Trigonal TlIrTe2 from first principles

This crystal was modelled from KIrSe2 (P-3m1) by replacing Se by Te, then replacing K by Tl.

Structure relaxed by r2SCAN in our DFT code. Relaxed separately: the hybrid HSE06 (our DFT code), PBEsol (VASP) and LDA+SOC (our DFT code).

Computing times, on virtual CPUs of a shared AMD EPYC server
Method | k-points | One run
r2SCAN (our DFT code) | 12×12×5 | 33 s on 1 CPU
r2SCAN (VASP) | 12×12×5 | not given
PBEsol (VASP) | 12×12×5 | not given
LDA+SOC (our DFT code) | 12×12×5 | 49 s on 1 CPU
rSCAN (GPAW) | 12×12×5 | not given
HSE06 (our DFT code) | 11×11×5 | 43 s on 8 CPUs
HISS (our DFT code) | 11×11×5 | 51 s on 8 CPUs
RPA@r2SCAN (VASP) | n/a | not given
One run is the wall time to compute the 4-atom cell from scratch, at fixed geometry with those k-points, plus any analysis of its bands, orbitals and charges, which differs between methods. The RPA's time for a cell covers about twenty starts of its program, on the primitive cell and several k-meshes, which count as one run.

The Fermi velocity is from interpolated bands, which at times puts it 10 to 20% too low. HSE06 tends to make a metal's bands too wide and its moments too large, so a GGA is often nearer to measurement. The density of states is a broadened average over interpolated bands, and can be 20% or more from the value at the Fermi level itself.

data_TlIrTe2
_symmetry_space_group_name_H-M 'P-3m1'
_symmetry_Int_Tables_number 164
_cell_length_a 4.073
_cell_length_b 4.073
_cell_length_c 7.754
_cell_angle_alpha 90
_cell_angle_beta 90
_cell_angle_gamma 120
loop_
_atom_site_label
_atom_site_fract_x
_atom_site_fract_y
_atom_site_fract_z
Tl1 0 0 0
Te1 0.3333 0.6667 0.3318
Ir1 0 0 0.5

Property | r2SCAN | HSE06 | PBEsol | LDA+SOC
Formation energy (eV/atom) | −0.302 | −0.388 | −0.219 | −0.160
Volume per atom (Å³) | 27.86 | 27.68 | 26.77 | 25.94
Bulk modulus (GPa) | n/a | 55 | 56 | n/a
Density of states at E_F (states/eV per atom) | 0.21 | 0.14 | 0.28 | 0.33
Shear modulus (GPa) | n/a | 27 | 24 | n/a
Debye temperature from elasticity (K) | n/a | 182 | 170 | n/a
Highest phonon at Γ (cm⁻¹) | 177 | 186 | 182 | 183
Mean Fermi velocity (10⁵ m/s) | 4.0 | n/a | 4.8 | 4.8

It has no band gap in r2SCAN, and the states at the Fermi level are mainly Te p and Ir d. It has none in HSE06 or HISS either. The machine-learned potential SevenNet-0 disagrees on the Debye temperature from elasticity, giving 109 K.

At 0 K, r2SCAN finds no imaginary vibration at the zone centre, though the machine-learned potential SevenNet-0 finds a vibration that is very soft or unstable. The RPA's numerical error is about 5 meV per atom in a crystal with a clear gap and 15 in one without, or at times three times that, so it doesn't resolve smaller differences. In RPA@r2SCAN (VASP), at the r2SCAN geometry, this crystal's formation energy from the elements is −0.289 eV/atom.